Relaxed structures: LaBiAl2O6

In LaBiAl2O6, every Bi atom was replaced by Sc, Y, Sb or Lu. Each began in the structure of LaBiAl2O6, and the atoms and the lattice relaxed within its symmetry.

LaBiAl2O6 (I-42m), unstable to distortion according to a learned potential, relaxed in r2SCAN (VASP):
{"group": "I-42m", "cell": {"a": 5.325, "c": 7.617}, "sites": [["Al", "4d", 0, 0.5, 0.25], ["Bi", "2b", 0, 0, 0.5], ["La", "2a", 0, 0, 0], ["O", "4c", 0, 0.5, 0], ["O", "8i", 0.2126, 0.2126, 0.7457]]}

LaScAl2O6 (I-42m), unstable to distortion according to a learned potential, relaxed in r2SCAN (VASP):
{"group": "I-42m", "cell": {"a": 5.224, "c": 7.454}, "sites": [["Al", "4d", 0, 0.5, 0.25], ["La", "2a", 0, 0, 0], ["O", "4c", 0, 0.5, 0], ["O", "8i", 0.1885, 0.1885, 0.7263], ["Sc", "2b", 0, 0, 0.5]]}

LaYAl2O6 (I-42m), unstable to distortion according to a learned potential, relaxed in r2SCAN (VASP):
{"group": "I-42m", "cell": {"a": 5.272, "c": 7.549}, "sites": [["Al", "4d", 0, 0.5, 0.25], ["La", "2a", 0, 0, 0], ["O", "4c", 0, 0.5, 0], ["O", "8i", 0.2023, 0.2023, 0.7387], ["Y", "2b", 0, 0, 0.5]]}

LaSbAl2O6 (I-42m), unstable to distortion according to a learned potential, relaxed in PBEsol (VASP):
{"group": "I-42m", "cell": {"a": 5.28, "c": 7.591}, "sites": [["Al", "4d", 0, 0.5, 0.25], ["La", "2a", 0, 0, 0], ["O", "4c", 0, 0.5, 0], ["O", "8i", 0.2034, 0.2034, 0.7417], ["Sb", "2b", 0, 0, 0.5]]}

LaLuAl2O6 (I-42m), unstable to distortion according to a learned potential, relaxed in r2SCAN (VASP):
{"group": "I-42m", "cell": {"a": 5.254, "c": 7.529}, "sites": [["Al", "4d", 0, 0.5, 0.25], ["La", "2a", 0, 0, 0], ["Lu", "2b", 0, 0, 0.5], ["O", "4c", 0, 0.5, 0], ["O", "8i", 0.198, 0.198, 0.7349]]}

LaLuAl2O6 (I-42m), held on the lattice of LaBiAl2O6, relaxed in r2SCAN (VASP):
{"group": "I-42m", "cell": {"a": 5.325, "c": 7.617}, "sites": [["Al", "4d", 0, 0.5, 0.25], ["La", "2a", 0, 0, 0], ["Lu", "2b", 0, 0, 0.5], ["O", "4c", 0, 0.5, 0], ["O", "8i", 0.1964, 0.1964, 0.7346]]}

LaLuAl2O6 (I-42m), held on the lattice of LaBiAl2O6, relaxed in PBEsol (VASP):
{"group": "I-42m", "cell": {"a": 5.311, "c": 7.61}, "sites": [["Al", "4d", 0, 0.5, 0.25], ["La", "2a", 0, 0, 0], ["Lu", "2b", 0, 0, 0.5], ["O", "4c", 0, 0.5, 0], ["O", "8i", 0.1943, 0.1943, 0.7341]]}
